Relaxed structures: Mg5Zn3O8

The amount of Al in Mg5Zn3O8 was varied, by putting it in place of one Mg atom (site 1 of 3) in cells of 48 and 16 atoms. In each cell the atoms and the lattice relaxed.

Mg5Zn3O8 (R-3m), relaxed in r2SCAN:
{"group": "R-3m", "cell": {"a": 2.99, "c": 58.619}, "sites": [["Mg", "3a", 0, 0, 0], ["Mg", "6c", 0, 0, 0.2507], ["Mg", "6c", 0, 0, 0.3747], ["O", "6c", 0, 0, 0.062], ["O", "6c", 0, 0, 0.1878], ["O", "6c", 0, 0, 0.3127], ["O", "6c", 0, 0, 0.4362], ["Zn", "3b", 0, 0, 0.5], ["Zn", "6c", 0, 0, 0.1243]]}

Al substituting for Mg (site 1 of 3) in Mg5Zn3O8 (R-3m), 6.67% Al, relaxed in r2SCAN:
{"group": "C2/m", "cell": {"a": 5.199, "b": 9.003, "c": 19.714, "beta": 95.06}, "sites": [["Al", "2a", 0, 0, 0], ["Mg", "4g", 0, 0.3333, 0], ["Mg", "4i", 0.1281, 0.5, 0.8741], ["Mg", "4i", 0.2492, 0, 0.7504], ["Mg", "8j", 0.1229, 0.165, 0.8741], ["Mg", "8j", 0.2497, 0.1663, 0.2496], ["O", "4i", 0.0611, 0, 0.1829], ["O", "4i", 0.064, 0.5, 0.6957], ["O", "4i", 0.1883, 0, 0.5653], ["O", "4i", 0.2067, 0.5, 0.0569], ["O", "8j", 0.0602, 0.3333, 0.1803], ["O", "8j", 0.0654, 0.1671, 0.6957], ["O", "8j", 0.1752, 0.1561, 0.0569], ["O", "8j", 0.1884, 0.3334, 0.5653], ["Zn", "2d", 0, 0.5, 0.5], ["Zn", "4h", 0, 0.1667, 0.5], ["Zn", "4i", 0.1247, 0, 0.3741], ["Zn", "8j", 0.1247, 0.3333, 0.374]]}

Al substituting for Mg (site 1 of 3) in Mg5Zn3O8 (R-3m), 6.67% Al, relaxed in PBEsol:
{"group": "C2/m", "cell": {"a": 5.208, "b": 9.017, "c": 19.706, "beta": 95.09}, "sites": [["Al", "2a", 0, 0, 0], ["Mg", "4g", 0, 0.3333, 0], ["Mg", "4i", 0.1275, 0.5, 0.8738], ["Mg", "4i", 0.2488, 0, 0.7498], ["Mg", "8j", 0.1228, 0.1651, 0.8738], ["Mg", "8j", 0.2498, 0.3336, 0.7498], ["O", "4i", 0.0617, 0, 0.1841], ["O", "4i", 0.0632, 0.5, 0.6942], ["O", "4i", 0.188, 0, 0.5647], ["O", "4i", 0.2067, 0.5, 0.0574], ["O", "8j", 0.0609, 0.3333, 0.1816], ["O", "8j", 0.0645, 0.1671, 0.6942], ["O", "8j", 0.1755, 0.1563, 0.0574], ["O", "8j", 0.1881, 0.3334, 0.5647], ["Zn", "2d", 0, 0.5, 0.5], ["Zn", "4h", 0, 0.1667, 0.5], ["Zn", "4i", 0.1249, 0, 0.3744], ["Zn", "8j", 0.1248, 0.3333, 0.3743]]}

Al substituting for Mg (site 1 of 3) in Mg5Zn3O8 (R-3m), 20% Al, relaxed in r2SCAN:
16
Lattice="-3.0249 0 0 1.5125 -2.6197 0 1.5125 0.8732 19.8423" pbc="T T T"
Al 0 0 0
O 0 -1.746 1.032
Mg -1.512 -0.873 2.583
O 0 0 3.609
Mg 0 -1.746 5.027
O -1.512 -0.873 6.048
Zn 0 0 7.465
O 0 -1.746 8.634
Zn 1.512 -0.873 9.921
O 0 0 11.209
Zn 0 -1.746 12.377
O 1.512 -0.873 13.795
Mg 0 0 14.816
O 0 -1.746 16.234
Mg 1.512 -0.873 17.259
O 0 0 18.81

Al substituting for Mg (site 1 of 3) in Mg5Zn3O8 (R-3m), 20% Al, relaxed in PBEsol:
16
Lattice="-3.0282 0 0 1.5141 -2.6225 0 1.5141 0.8742 19.8317" pbc="T T T"
Al 0 0 0
O 0 -1.748 1.038
Mg -1.514 -0.874 2.587
O 0 0 3.626
Mg 0 -1.748 5.035
O -1.514 -0.874 6.07
Zn 0 0 7.466
O 0 -1.748 8.636
Zn 1.514 -0.874 9.916
O 0 0 11.196
Zn 0 -1.748 12.366
O 1.514 -0.874 13.762
Mg 0 0 14.797
O 0 -1.748 16.206
Mg 1.514 -0.874 17.245
O 0 0 18.794

Al substituting for Mg (site 1 of 3) in Mg5Zn3O8 (R-3m), 20% Al, relaxed in HSE06:
16
Lattice="-3.0232 0 0 1.5116 -2.6181 0 1.5116 0.8727 19.8281" pbc="T T T"
Al 0 0 0
O 0 -1.745 1.041
Mg -1.512 -0.873 2.574
O 0 0 3.642
Mg 0 -1.745 5.012
O -1.512 -0.873 6.078
Zn 0 0 7.448
O 0 -1.745 8.642
Zn 1.512 -0.873 9.914
O 0 0 11.187
Zn 0 -1.745 12.38
O 1.512 -0.873 13.75
Mg 0 0 14.816
O 0 -1.745 16.186
Mg 1.512 -0.873 17.254
O 0 0 18.787
